Relaxed structures: PtAgCu2

Superlattices of PtAgCu2 and NiAgCu2 were built with (001) interfaces. Each has n planes of Pt and then n of Ni, and n was varied. Each stands free: its atoms and lattice relaxed, so the two kinds of layer share one in-plane lattice. The two pure crystals are given unstrained, in the same structure.

NiPtAg2Cu4 (P4/mmm), 2 + 2 superlattice, unstable to distortion according to a learned potential, relaxed in PBEsol:
{"group": "P4/mmm", "cell": {"a": 4.264, "c": 11.419}, "sites": [["Ag", "2h", 0.5, 0.5, 0.1216], ["Ag", "2h", 0.5, 0.5, 0.3716], ["Cu", "2e", 0, 0.5, 0.5], ["Cu", "2f", 0, 0.5, 0], ["Cu", "4i", 0, 0.5, 0.2403], ["Ni", "2g", 0, 0, 0.1201], ["Pt", "2g", 0, 0, 0.3688]]}
